Relaxed structures from a DFT study of Re on W's site in WS2 (P63/mmc)

They can include metastable forms and reference structures, such as a clean host or a free molecule. Learned potentials proposed many of the starting structures, and made any amorphous part.

A periodic cell (ReS36W17, charge +1), relaxed in r2SCAN+rVV10:
54
Lattice="9.5115 0 0 4.7557 8.2372 0 0 0 12.4942" pbc="T T T"
S 3.171 3.662 1.549
S 6.344 3.661 1.549
S 4.757 6.41 1.549
S 7.928 6.408 1.547
S 1.573 0.921 1.563
S 4.757 0.916 1.554
S 7.942 0.925 1.561
S 9.51 3.651 1.562
S 11.098 6.408 1.553
W 3.163 1.827 3.111
W 6.341 1.826 3.111
Re 9.506 1.828 3.111
W 4.752 4.571 3.109
W 7.921 4.574 3.112
W 11.092 4.57 3.111
W 6.338 7.316 3.111
W 9.506 7.317 3.111
W 12.68 7.321 3.111
S 1.577 0.92 4.662
S 4.757 0.916 4.668
S 7.943 0.924 4.66
S 9.512 3.648 4.66
S 3.173 3.662 4.671
S 6.341 3.661 4.672
S 4.757 6.406 4.672
S 7.929 6.408 4.677
S 11.098 6.407 4.669
S 3.17 1.829 7.797
S 6.339 1.829 7.797
S 9.511 1.829 7.797
S 4.755 4.575 7.798
S 7.925 4.575 7.797
S 11.096 4.575 7.797
S 6.34 7.32 7.797
S 9.51 7.32 7.797
S 12.681 7.32 7.797
W 1.591 0.919 9.354
W 4.761 0.919 9.354
W 7.931 0.919 9.354
W 3.176 3.665 9.355
W 6.346 3.665 9.354
W 9.517 3.665 9.353
W 4.761 6.411 9.355
W 7.932 6.411 9.354
W 11.101 6.411 9.354
S 3.169 1.828 10.912
S 6.34 1.828 10.911
S 9.511 1.829 10.91
S 4.755 4.574 10.911
S 7.926 4.574 10.911
S 11.095 4.574 10.911
S 6.341 7.32 10.911
S 9.511 7.32 10.912
S 12.681 7.32 10.911

A periodic cell (ReS36W17, charge -1), relaxed in r2SCAN+rVV10:
54
Lattice="9.5115 0 0 4.7557 8.2372 0 0 0 12.4942" pbc="T T T"
S 9.527 3.774 1.487
S 7.955 6.428 1.545
S 11.096 6.438 1.545
S 1.5 0.914 1.627
S 4.768 0.945 1.57
S 8.035 0.908 1.628
S 3.163 3.65 1.572
S 6.378 3.651 1.57
S 4.772 6.345 1.555
W 3.15 1.818 3.124
W 6.379 1.818 3.122
Re 9.508 2.093 3.123
W 4.761 4.547 3.124
W 7.984 4.614 3.123
W 11.064 4.615 3.121
W 6.338 7.226 3.124
W 12.704 7.223 3.121
W 9.518 7.349 3.123
S 1.5 0.916 4.621
S 8.038 0.908 4.615
S 4.77 0.946 4.676
S 6.378 3.65 4.676
S 3.161 3.65 4.674
S 4.769 6.346 4.69
S 7.956 6.429 4.702
S 11.099 6.438 4.698
S 9.53 3.775 4.757
S 3.183 1.832 7.809
S 6.351 1.831 7.81
S 9.523 1.834 7.81
S 4.768 4.574 7.811
S 7.938 4.578 7.81
S 11.107 4.578 7.809
S 6.353 7.325 7.812
S 9.522 7.323 7.811
S 12.697 7.326 7.81
W 1.602 0.926 9.37
W 4.773 0.918 9.37
W 7.945 0.925 9.371
W 3.187 3.667 9.37
W 6.359 3.666 9.371
W 9.527 3.667 9.371
W 4.774 6.41 9.369
W 7.945 6.412 9.371
W 11.114 6.416 9.369
S 3.183 1.833 10.931
S 6.353 1.831 10.931
S 9.523 1.835 10.932
S 4.767 4.575 10.931
S 7.938 4.579 10.931
S 11.108 4.58 10.93
S 6.352 7.325 10.928
S 9.525 7.323 10.933
S 12.696 7.324 10.928

A periodic cell (ReS36W17, atomic moments summing to 0.9 μB), relaxed in r2SCAN+rVV10:
54
Lattice="9.5115 0 0 4.7557 8.2372 0 0 0 12.4942" pbc="T T T"
S 9.509 3.712 1.526
S 4.75 6.372 1.547
S 7.929 6.411 1.542
S 11.084 6.417 1.543
S 1.531 0.912 1.587
S 4.748 0.922 1.557
S 7.97 0.913 1.589
S 3.158 3.65 1.556
S 6.346 3.65 1.555
W 3.147 1.819 3.112
W 6.341 1.819 3.111
Re 9.498 1.955 3.111
W 4.747 4.554 3.112
W 7.934 4.589 3.112
W 11.075 4.589 3.111
W 6.324 7.258 3.112
W 9.499 7.323 3.112
W 12.678 7.262 3.111
S 1.531 0.911 4.637
S 7.972 0.913 4.634
S 4.749 0.922 4.667
S 6.348 3.649 4.669
S 3.158 3.65 4.667
S 9.51 3.712 4.697
S 4.75 6.373 4.677
S 7.93 6.41 4.683
S 11.086 6.416 4.679
S 3.17 1.826 7.796
S 6.34 1.826 7.796
S 9.511 1.828 7.797
S 4.755 4.571 7.797
S 7.925 4.573 7.797
S 11.096 4.573 7.796
S 6.341 7.319 7.797
S 9.51 7.319 7.797
S 12.682 7.319 7.796
W 1.59 0.918 9.355
W 4.761 0.916 9.355
W 7.932 0.918 9.355
W 3.175 3.662 9.355
W 6.346 3.662 9.355
W 9.516 3.663 9.355
W 4.761 6.408 9.354
W 7.932 6.408 9.355
W 11.102 6.409 9.354
S 3.17 1.827 10.914
S 6.341 1.826 10.914
S 9.511 1.828 10.913
S 4.755 4.572 10.913
S 7.926 4.573 10.913
S 11.096 4.573 10.912
S 6.34 7.319 10.912
S 9.512 7.318 10.914
S 12.682 7.318 10.912

A periodic cell (ReS76W37, charge +1), relaxed in r2SCAN+rVV10:
114
Lattice="-11.0967 -8.2372 0 -12.6819 5.4914 0 -6.341 0 -12.4942" pbc="T T T"
S -15.864 -7.317 -10.922
S -23.78 -4.576 -10.931
S -20.608 -4.577 -10.93
S -17.438 -4.59 -10.921
S -14.269 -4.577 -10.93
S -25.366 -1.831 -10.932
S -22.195 -1.831 -10.931
S -19.022 -1.832 -10.931
S -15.854 -1.832 -10.931
S -12.682 -1.831 -10.931
S -9.511 -1.83 -10.931
S -23.778 0.916 -10.931
S -20.608 0.913 -10.931
S -17.439 0.914 -10.932
S -14.268 0.915 -10.93
S -11.096 0.915 -10.931
S -7.916 0.922 -10.92
S -19.024 3.662 -10.93
S -15.854 3.661 -10.931
Re -17.437 -6.408 -9.368
W -14.268 -6.41 -9.369
W -25.365 -3.661 -9.369
W -22.194 -3.661 -9.368
W -19.019 -3.661 -9.368
W -15.856 -3.661 -9.368
W -12.681 -3.661 -9.369
W -23.78 -0.913 -9.369
W -20.608 -0.918 -9.369
W -17.438 -0.916 -9.368
W -14.266 -0.917 -9.368
W -11.095 -0.915 -9.368
W -7.927 -0.911 -9.368
W -22.189 1.831 -9.368
W -19.023 1.83 -9.368
W -15.855 1.831 -9.369
W -12.681 1.833 -9.368
W -9.51 1.828 -9.368
W -17.437 4.579 -9.368
S -15.863 -7.317 -7.814
S -20.608 -4.577 -7.806
S -17.438 -4.59 -7.815
S -14.268 -4.577 -7.807
S -11.096 -4.575 -7.806
S -25.365 -1.831 -7.806
S -22.195 -1.831 -7.806
S -19.022 -1.831 -7.805
S -15.853 -1.832 -7.806
S -12.682 -1.831 -7.806
S -9.511 -1.83 -7.806
S -20.607 0.913 -7.806
S -17.439 0.914 -7.805
S -14.268 0.915 -7.807
S -11.097 0.915 -7.806
S -7.916 0.922 -7.815
S -19.023 3.662 -7.806
S -15.853 3.661 -7.806
S -12.683 3.661 -7.806
S -17.437 -6.406 -4.683
S -14.267 -6.406 -4.684
S -11.096 -6.406 -4.685
S -22.192 -3.66 -4.685
S -19.021 -3.66 -4.684
S -15.852 -3.66 -4.684
S -12.682 -3.66 -4.685
S -9.511 -3.66 -4.685
S -20.607 -0.914 -4.685
S -17.437 -0.914 -4.685
S -14.267 -0.914 -4.685
S -11.096 -0.914 -4.684
S -7.926 -0.915 -4.684
S -4.755 -0.915 -4.684
S -19.022 1.831 -4.684
S -15.852 1.831 -4.684
S -12.681 1.831 -4.684
S -9.511 1.831 -4.684
S -14.266 4.576 -4.684
W -12.681 -7.322 -3.124
W -20.608 -4.576 -3.124
W -17.437 -4.576 -3.122
W -14.267 -4.576 -3.123
W -11.097 -4.576 -3.124
W -7.926 -4.576 -3.123
W -22.193 -1.83 -3.124
W -19.023 -1.83 -3.123
W -15.852 -1.83 -3.123
W -12.682 -1.83 -3.123
W -9.512 -1.83 -3.123
W -6.341 -1.83 -3.123
W -17.438 0.916 -3.123
W -14.267 0.915 -3.123
W -11.097 0.916 -3.123
W -7.926 0.915 -3.122
W -4.755 0.915 -3.122
W -15.852 3.661 -3.123
W -12.681 3.661 -3.123
S -14.266 -6.406 -1.562
S -11.095 -6.406 -1.563
S -22.192 -3.66 -1.562
S -19.022 -3.66 -1.562
S -15.851 -3.66 -1.562
S -12.681 -3.66 -1.562
S -9.511 -3.66 -1.562
S -6.34 -3.66 -1.562
S -20.607 -0.915 -1.562
S -17.437 -0.914 -1.562
S -14.267 -0.914 -1.562
S -11.096 -0.914 -1.562
S -7.926 -0.915 -1.561
S -4.755 -0.915 -1.561
S -15.852 1.831 -1.561
S -12.681 1.831 -1.562
S -9.511 1.832 -1.561
S -6.34 1.831 -1.561
S -14.266 4.577 -1.562

A periodic cell (ReS76W37, charge -1), relaxed in r2SCAN+rVV10:
114
Lattice="-11.0967 -8.2372 0 -12.6819 5.4914 0 -6.341 0 -12.4942" pbc="T T T"
S -17.438 -4.483 -11.012
S -9.524 -1.849 -10.956
S -15.837 3.647 -10.954
S -15.939 -7.337 -10.876
S -23.768 -4.582 -10.925
S -20.588 -4.587 -10.929
S -14.288 -4.59 -10.929
S -25.395 -1.84 -10.93
S -22.205 -1.842 -10.933
S -19.028 -1.815 -10.93
S -15.843 -1.816 -10.93
S -12.677 -1.838 -10.93
S -23.794 0.902 -10.927
S -20.623 0.898 -10.935
S -17.426 0.906 -10.936
S -14.25 0.915 -10.932
S -11.064 0.908 -10.93
S -7.84 0.9 -10.876
S -19.023 3.603 -10.935
W -14.3 -6.422 -9.371
Re -17.438 -6.163 -9.371
W -25.372 -3.672 -9.371
W -22.179 -3.667 -9.371
W -12.699 -3.67 -9.371
W -18.984 -3.645 -9.371
W -15.89 -3.647 -9.371
W -7.927 -1.023 -9.371
W -23.798 -0.933 -9.371
W -20.624 -0.921 -9.371
W -17.433 -0.909 -9.371
W -14.253 -0.912 -9.371
W -11.082 -0.928 -9.371
W -22.207 1.83 -9.371
W -19.024 1.796 -9.371
W -15.838 1.834 -9.371
W -12.661 1.821 -9.371
W -9.479 1.818 -9.371
W -17.438 4.469 -9.371
S -15.939 -7.337 -7.866
S -7.84 0.9 -7.866
S -20.588 -4.587 -7.813
S -14.288 -4.59 -7.813
S -11.112 -4.59 -7.816
S -25.395 -1.84 -7.812
S -22.205 -1.842 -7.809
S -19.028 -1.816 -7.812
S -15.844 -1.816 -7.812
S -12.678 -1.838 -7.812
S -9.524 -1.849 -7.785
S -20.623 0.898 -7.807
S -17.426 0.906 -7.805
S -14.251 0.915 -7.81
S -11.064 0.908 -7.812
S -19.022 3.604 -7.807
S -15.838 3.647 -7.788
S -12.671 3.655 -7.816
S -17.438 -4.483 -7.73
S -17.437 -6.405 -4.685
S -14.268 -6.406 -4.686
S -11.097 -6.406 -4.685
S -22.192 -3.661 -4.684
S -19.023 -3.66 -4.684
S -15.852 -3.66 -4.685
S -12.683 -3.661 -4.686
S -9.512 -3.661 -4.687
S -20.608 -0.916 -4.684
S -17.438 -0.915 -4.683
S -14.268 -0.914 -4.685
S -11.096 -0.914 -4.687
S -7.924 -0.914 -4.686
S -4.755 -0.914 -4.685
S -19.022 1.829 -4.686
S -15.852 1.831 -4.685
S -12.681 1.831 -4.686
S -9.509 1.832 -4.687
S -14.266 4.577 -4.685
W -12.682 -7.321 -3.124
W -20.607 -4.576 -3.122
W -17.437 -4.575 -3.124
W -14.267 -4.576 -3.123
W -11.097 -4.575 -3.124
W -7.927 -4.576 -3.124
W -22.194 -1.829 -3.123
W -19.023 -1.831 -3.121
W -15.852 -1.83 -3.122
W -12.681 -1.83 -3.125
W -9.511 -1.83 -3.126
W -6.34 -1.83 -3.125
W -17.437 0.916 -3.123
W -14.266 0.916 -3.124
W -11.096 0.915 -3.125
W -7.925 0.917 -3.124
W -4.755 0.917 -3.123
W -15.852 3.662 -3.123
W -12.681 3.661 -3.123
S -14.265 -6.406 -1.56
S -11.097 -6.405 -1.562
S -22.193 -3.66 -1.561
S -19.022 -3.661 -1.56
S -15.851 -3.661 -1.56
S -12.682 -3.659 -1.563
S -9.511 -3.659 -1.564
S -6.342 -3.66 -1.563
S -20.61 -0.915 -1.56
S -17.438 -0.915 -1.561
S -14.266 -0.914 -1.562
S -11.095 -0.915 -1.564
S -7.925 -0.915 -1.564
S -4.756 -0.914 -1.562
S -15.852 1.831 -1.562
S -12.681 1.829 -1.562
S -9.511 1.83 -1.563
S -6.34 1.832 -1.562
S -14.267 4.578 -1.562

A periodic cell (ReS76W37, atomic moments summing to 0.9 μB), relaxed in r2SCAN+rVV10:
114
Lattice="-11.0967 -8.2372 0 -12.6819 5.4914 0 -6.341 0 -12.4942" pbc="T T T"
S -17.442 -4.531 -10.958
S -15.903 -7.327 -10.903
S -23.783 -4.582 -10.927
S -20.608 -4.588 -10.928
S -14.279 -4.586 -10.929
S -25.385 -1.838 -10.93
S -22.207 -1.841 -10.93
S -19.033 -1.828 -10.927
S -15.854 -1.825 -10.929
S -12.686 -1.837 -10.929
S -9.524 -1.842 -10.943
S -23.789 0.906 -10.929
S -20.622 0.903 -10.929
S -17.439 0.907 -10.931
S -14.267 0.913 -10.929
S -11.088 0.909 -10.928
S -7.885 0.906 -10.897
S -19.029 3.629 -10.933
S -15.853 3.653 -10.942
W -14.289 -6.417 -9.368
Re -17.441 -6.283 -9.368
W -25.374 -3.667 -9.368
W -22.195 -3.668 -9.368
W -19.017 -3.657 -9.368
W -15.868 -3.655 -9.368
W -12.691 -3.668 -9.368
W -7.932 -0.982 -9.367
W -23.795 -0.923 -9.368
W -20.622 -0.922 -9.368
W -17.441 -0.915 -9.368
W -14.268 -0.915 -9.368
W -11.096 -0.923 -9.368
W -22.204 1.83 -9.367
W -19.029 1.813 -9.368
W -15.854 1.834 -9.368
W -12.678 1.826 -9.367
W -9.499 1.818 -9.367
W -17.447 4.519 -9.368
S -15.903 -7.328 -7.833
S -20.608 -4.587 -7.808
S -14.279 -4.585 -7.808
S -11.107 -4.585 -7.807
S -17.442 -4.531 -7.779
S -25.385 -1.838 -7.806
S -22.207 -1.84 -7.806
S -19.033 -1.828 -7.809
S -15.854 -1.826 -7.807
S -12.686 -1.837 -7.807
S -9.525 -1.842 -7.792
S -20.621 0.903 -7.806
S -17.439 0.907 -7.805
S -14.267 0.913 -7.807
S -11.088 0.909 -7.807
S -7.884 0.907 -7.839
S -19.028 3.63 -7.802
S -15.853 3.653 -7.794
S -12.686 3.655 -7.808
S -17.437 -6.405 -4.684
S -14.267 -6.407 -4.686
S -11.096 -6.406 -4.685
S -22.193 -3.66 -4.684
S -19.022 -3.66 -4.684
S -15.851 -3.66 -4.684
S -12.682 -3.661 -4.685
S -9.511 -3.661 -4.686
S -20.607 -0.915 -4.685
S -17.437 -0.915 -4.684
S -14.267 -0.914 -4.685
S -11.096 -0.914 -4.687
S -7.925 -0.914 -4.686
S -4.755 -0.914 -4.685
S -19.022 1.831 -4.685
S -15.852 1.831 -4.684
S -12.681 1.832 -4.685
S -9.51 1.831 -4.686
S -14.266 4.577 -4.685
W -12.682 -7.322 -3.123
W -20.608 -4.576 -3.122
W -17.438 -4.576 -3.122
W -14.267 -4.577 -3.123
W -11.096 -4.576 -3.123
W -7.927 -4.577 -3.123
W -22.194 -1.83 -3.123
W -19.023 -1.831 -3.122
W -15.853 -1.83 -3.122
W -12.682 -1.83 -3.124
W -9.511 -1.83 -3.124
W -6.341 -1.83 -3.123
W -17.438 0.915 -3.122
W -14.267 0.916 -3.123
W -11.096 0.915 -3.124
W -7.926 0.916 -3.123
W -4.755 0.916 -3.122
W -15.852 3.661 -3.123
W -12.682 3.661 -3.122
S -14.265 -6.406 -1.56
S -11.096 -6.405 -1.561
S -22.192 -3.66 -1.56
S -19.022 -3.661 -1.56
S -15.851 -3.661 -1.561
S -12.681 -3.659 -1.562
S -9.511 -3.66 -1.562
S -6.341 -3.66 -1.561
S -20.608 -0.915 -1.559
S -17.437 -0.915 -1.56
S -14.266 -0.914 -1.561
S -11.096 -0.914 -1.562
S -7.925 -0.914 -1.562
S -4.755 -0.914 -1.561
S -15.851 1.831 -1.561
S -12.681 1.831 -1.561
S -9.511 1.831 -1.561
S -6.34 1.831 -1.56
S -14.266 4.578 -1.56

A periodic cell (ReS36W17, charge +1), relaxed in HSE06:
54
Lattice="9.5115 0 0 4.7557 8.2372 0 0 0 12.4942" pbc="T T T"
S 1.572 0.92 1.573
S 4.756 0.915 1.564
S 7.941 0.924 1.571
S 9.509 3.65 1.572
S 3.17 3.661 1.559
S 6.343 3.66 1.559
S 4.756 6.409 1.559
S 7.927 6.407 1.557
S 11.097 6.407 1.563
W 3.163 1.827 3.111
W 6.341 1.826 3.111
Re 9.507 1.828 3.111
W 4.752 4.572 3.109
W 7.921 4.574 3.112
W 11.092 4.57 3.111
W 6.338 7.316 3.111
W 9.507 7.317 3.111
W 12.68 7.321 3.111
S 9.511 3.647 4.65
S 1.576 0.919 4.652
S 4.756 0.915 4.657
S 7.941 0.923 4.65
S 3.172 3.661 4.661
S 6.34 3.66 4.662
S 4.756 6.405 4.662
S 7.928 6.407 4.667
S 11.097 6.406 4.659
S 3.171 1.83 7.807
S 6.341 1.83 7.807
S 9.512 1.83 7.807
S 4.756 4.576 7.808
S 7.926 4.576 7.807
S 11.097 4.576 7.807
S 6.341 7.321 7.807
S 9.511 7.321 7.807
S 12.682 7.321 7.807
W 1.591 0.919 9.354
W 4.761 0.918 9.354
W 7.931 0.919 9.354
W 3.175 3.665 9.355
W 6.346 3.665 9.354
W 9.516 3.665 9.353
W 4.761 6.411 9.355
W 7.932 6.41 9.354
W 11.101 6.41 9.354
S 3.17 1.829 10.901
S 6.342 1.829 10.901
S 9.512 1.83 10.899
S 4.756 4.575 10.901
S 7.928 4.575 10.901
S 11.096 4.575 10.901
S 6.342 7.322 10.901
S 9.512 7.321 10.902
S 12.682 7.321 10.901

A periodic cell (ReS36W17, charge -1), relaxed in HSE06:
54
Lattice="9.5115 0 0 4.7557 8.2372 0 0 0 12.4942" pbc="T T T"
S 9.525 3.783 1.499
S 1.493 0.914 1.643
S 4.768 0.945 1.582
S 8.045 0.908 1.647
S 3.158 3.646 1.584
S 6.38 3.646 1.583
S 4.77 6.335 1.567
S 7.949 6.433 1.558
S 11.097 6.44 1.556
W 3.148 1.816 3.123
W 6.384 1.815 3.122
Re 9.514 2.12 3.123
W 4.761 4.538 3.124
W 7.981 4.619 3.123
W 11.066 4.62 3.122
W 6.329 7.219 3.123
W 12.708 7.213 3.122
W 9.518 7.351 3.123
S 1.493 0.914 4.605
S 8.046 0.907 4.597
S 4.769 0.945 4.664
S 3.156 3.646 4.661
S 6.38 3.645 4.662
S 9.527 3.784 4.745
S 4.768 6.336 4.678
S 7.95 6.433 4.688
S 11.098 6.44 4.688
S 3.183 1.832 7.82
S 6.355 1.831 7.82
S 9.524 1.834 7.821
S 4.769 4.576 7.822
S 7.938 4.579 7.823
S 11.11 4.579 7.822
S 6.354 7.325 7.821
S 9.524 7.325 7.823
S 12.697 7.325 7.821
W 1.601 0.923 9.37
W 4.773 0.922 9.37
W 7.945 0.922 9.371
W 3.188 3.666 9.37
W 6.358 3.666 9.37
W 9.528 3.667 9.371
W 4.774 6.411 9.37
W 7.944 6.414 9.371
W 11.115 6.415 9.369
S 3.183 1.832 10.92
S 6.355 1.831 10.92
S 9.524 1.834 10.92
S 4.769 4.576 10.919
S 7.938 4.579 10.918
S 11.111 4.58 10.917
S 6.353 7.325 10.919
S 9.526 7.325 10.919
S 12.697 7.324 10.918

A periodic cell (ReS36W17, net moment 1 μB), relaxed in HSE06:
54
Lattice="9.5115 0 0 4.7557 8.2372 0 0 0 12.4942" pbc="T T T"
S 9.516 3.716 1.537
S 1.533 0.914 1.598
S 4.755 0.921 1.565
S 7.981 0.914 1.601
S 3.162 3.647 1.565
S 6.356 3.646 1.564
S 4.757 6.367 1.554
S 7.932 6.414 1.552
S 11.093 6.419 1.551
W 3.153 1.816 3.109
W 6.35 1.816 3.109
Re 9.507 1.966 3.109
W 4.754 4.548 3.109
W 7.941 4.59 3.109
W 11.083 4.593 3.108
W 6.325 7.257 3.109
W 9.507 7.325 3.109
W 12.69 7.258 3.108
S 1.534 0.913 4.621
S 7.981 0.913 4.616
S 4.755 0.921 4.652
S 3.162 3.647 4.653
S 6.356 3.646 4.653
S 9.517 3.716 4.68
S 4.757 6.366 4.663
S 7.932 6.413 4.666
S 11.095 6.419 4.666
S 3.17 1.827 7.808
S 6.342 1.827 7.808
S 9.511 1.828 7.809
S 4.756 4.572 7.809
S 7.926 4.574 7.809
S 11.097 4.574 7.809
S 6.341 7.319 7.808
S 9.511 7.32 7.809
S 12.683 7.319 7.808
W 1.59 0.917 9.356
W 4.761 0.917 9.356
W 7.932 0.917 9.356
W 3.176 3.662 9.356
W 6.346 3.662 9.356
W 9.517 3.663 9.356
W 4.761 6.408 9.356
W 7.931 6.409 9.356
W 11.102 6.409 9.355
S 3.17 1.827 10.904
S 6.342 1.826 10.904
S 9.512 1.828 10.903
S 4.756 4.572 10.903
S 7.926 4.573 10.902
S 11.098 4.574 10.902
S 6.341 7.319 10.903
S 9.512 7.319 10.903
S 12.683 7.318 10.903

A periodic cell (ReS36W17, charge +1), relaxed in DD-RSH-CAM:
54
Lattice="9.5115 0 0 4.7557 8.2372 0 0 0 12.4942" pbc="T T T"
S 1.571 0.922 1.571
S 4.756 0.916 1.562
S 7.944 0.925 1.571
S 9.51 3.646 1.572
S 3.17 3.661 1.557
S 6.343 3.66 1.557
S 4.756 6.41 1.557
S 7.928 6.407 1.553
S 11.097 6.407 1.561
W 3.162 1.825 3.11
W 6.343 1.825 3.11
Re 9.509 1.827 3.111
W 4.752 4.572 3.11
W 7.924 4.574 3.111
W 11.089 4.569 3.11
W 6.34 7.318 3.11
W 9.507 7.317 3.11
W 12.679 7.323 3.11
S 1.572 0.921 4.65
S 9.511 3.645 4.649
S 4.756 0.915 4.658
S 7.944 0.925 4.65
S 3.171 3.66 4.663
S 6.343 3.66 4.663
S 4.756 6.408 4.663
S 7.928 6.407 4.668
S 11.098 6.406 4.66
S 3.17 1.829 7.805
S 6.34 1.829 7.805
S 9.511 1.83 7.805
S 4.755 4.575 7.806
S 7.926 4.575 7.805
S 11.096 4.575 7.805
S 6.341 7.321 7.805
S 9.511 7.321 7.805
S 12.681 7.321 7.805
W 1.59 0.919 9.355
W 4.761 0.919 9.355
W 7.931 0.919 9.355
W 3.175 3.665 9.355
W 6.346 3.665 9.355
W 9.516 3.665 9.354
W 4.761 6.411 9.355
W 7.931 6.41 9.355
W 11.101 6.41 9.355
S 3.17 1.829 10.905
S 6.341 1.829 10.905
S 9.511 1.829 10.904
S 4.756 4.575 10.905
S 7.927 4.575 10.905
S 11.096 4.575 10.905
S 6.341 7.321 10.905
S 9.511 7.321 10.905
S 12.681 7.321 10.905

A periodic cell (ReS36W17, charge -1), relaxed in DD-RSH-CAM:
54
Lattice="9.5115 0 0 4.7557 8.2372 0 0 0 12.4942" pbc="T T T"
S 9.526 3.781 1.5
S 1.494 0.914 1.639
S 4.768 0.945 1.58
S 8.044 0.909 1.643
S 3.159 3.646 1.581
S 6.379 3.647 1.58
S 4.77 6.338 1.565
S 7.95 6.432 1.556
S 11.097 6.44 1.554
W 3.148 1.817 3.123
W 6.383 1.817 3.122
Re 9.513 2.113 3.123
W 4.762 4.539 3.124
W 7.98 4.618 3.123
W 11.069 4.619 3.122
W 6.331 7.221 3.124
W 12.707 7.215 3.121
W 9.518 7.35 3.123
S 1.494 0.915 4.609
S 8.045 0.908 4.601
S 4.77 0.945 4.666
S 3.158 3.647 4.665
S 6.38 3.646 4.666
S 9.528 3.782 4.744
S 4.768 6.338 4.68
S 7.951 6.432 4.691
S 11.099 6.44 4.69
S 3.183 1.831 7.817
S 6.354 1.831 7.818
S 9.523 1.834 7.818
S 4.768 4.575 7.819
S 7.938 4.578 7.82
S 11.109 4.579 7.819
S 6.353 7.325 7.819
S 9.523 7.325 7.82
S 12.697 7.325 7.818
W 1.601 0.924 9.37
W 4.773 0.921 9.37
W 7.945 0.923 9.371
W 3.188 3.666 9.37
W 6.358 3.665 9.371
W 9.528 3.667 9.371
W 4.773 6.411 9.37
W 7.944 6.414 9.371
W 11.114 6.415 9.369
S 3.182 1.832 10.923
S 6.355 1.831 10.923
S 9.524 1.834 10.923
S 4.768 4.576 10.922
S 7.938 4.579 10.921
S 11.11 4.58 10.92
S 6.352 7.325 10.921
S 9.526 7.324 10.922
S 12.697 7.324 10.921

A periodic cell (ReS36W17, net moment 1 μB), relaxed in DD-RSH-CAM:
54
Lattice="9.5115 0 0 4.7557 8.2372 0 0 0 12.4942" pbc="T T T"
S 9.517 3.715 1.536
S 7.932 6.414 1.549
S 11.094 6.419 1.548
S 1.534 0.914 1.595
S 4.755 0.922 1.563
S 7.981 0.915 1.598
S 3.163 3.648 1.562
S 6.356 3.647 1.561
S 4.758 6.367 1.552
W 3.153 1.817 3.109
W 6.35 1.817 3.109
Re 9.507 1.964 3.109
W 4.755 4.549 3.109
W 7.941 4.59 3.109
W 11.085 4.593 3.108
W 6.326 7.257 3.109
W 9.507 7.324 3.109
W 12.69 7.259 3.108
S 1.534 0.914 4.624
S 7.981 0.914 4.619
S 4.755 0.922 4.654
S 3.163 3.648 4.656
S 6.356 3.647 4.657
S 9.517 3.715 4.681
S 4.757 6.367 4.665
S 7.933 6.413 4.669
S 11.095 6.419 4.668
S 3.17 1.827 7.805
S 6.341 1.826 7.806
S 9.511 1.828 7.806
S 4.755 4.572 7.806
S 7.925 4.573 7.806
S 11.097 4.573 7.806
S 6.341 7.319 7.806
S 9.511 7.319 7.806
S 12.682 7.319 7.806
W 1.59 0.917 9.356
W 4.761 0.916 9.356
W 7.932 0.917 9.356
W 3.175 3.662 9.356
W 6.346 3.661 9.356
W 9.516 3.663 9.356
W 4.761 6.408 9.355
W 7.931 6.409 9.356
W 11.102 6.409 9.355
S 3.17 1.827 10.906
S 6.341 1.826 10.906
S 9.511 1.828 10.906
S 4.756 4.571 10.905
S 7.926 4.573 10.905
S 11.097 4.573 10.905
S 6.34 7.319 10.906
S 9.512 7.319 10.906
S 12.683 7.318 10.905
